Relaxed structures: Mg2PbS3

In Mg2PbS3, every Mg atom was replaced by Be, Sr or Ba. Each began in the structure of Mg2PbS3, and the atoms and the lattice relaxed within its symmetry.

Mg2PbS3 (P-3m1), relaxed in r2SCAN+D3(BJ) (VASP):
{"group": "P-3m1", "cell": {"a": 3.801, "c": 9.611}, "sites": [["Mg", "2d", "1/3", "2/3", 0.3478], ["Pb", "1a", 0, 0, 0], ["S", "1b", 0, 0, 0.5], ["S", "2d", "1/3", "2/3", 0.7984]]}

Be2PbS3 (P-3m1), unstable to distortion according to a learned potential, relaxed in PBEsol (Quantum ESPRESSO):
{"group": "P-3m1", "cell": {"a": 3.445, "c": 9.266}, "sites": [["Be", "2d", "1/3", "2/3", 0.3523], ["Pb", "1a", 0, 0, 0], ["S", "1b", 0, 0, 0.5], ["S", "2d", "1/3", "2/3", 0.7661]]}

Be2PbS3 (P-3m1), unstable to distortion according to a learned potential, relaxed in r2SCAN+D3(BJ) (VASP):
{"group": "P-3m1", "cell": {"a": 3.47, "c": 9.276}, "sites": [["Be", "2d", "1/3", "2/3", 0.3522], ["Pb", "1a", 0, 0, 0], ["S", "1b", 0, 0, 0.5], ["S", "2d", "1/3", "2/3", 0.7686]]}

Sr2PbS3 (P-3m1), relaxed in r2SCAN+D3(BJ) (VASP):
{"group": "P-3m1", "cell": {"a": 4.239, "c": 10.398}, "sites": [["Pb", "1a", 0, 0, 0], ["S", "1b", 0, 0, 0.5], ["S", "2d", "1/3", "2/3", 0.8322], ["Sr", "2d", "1/3", "2/3", 0.3325]]}

Ba2PbS3 (P-3m1), relaxed in r2SCAN+D3(BJ) (VASP):
{"group": "P-3m1", "cell": {"a": 4.424, "c": 10.76}, "sites": [["Ba", "2d", "1/3", "2/3", 0.3253], ["Pb", "1a", 0, 0, 0], ["S", "1b", 0, 0, 0.5], ["S", "2d", "1/3", "2/3", 0.8452]]}
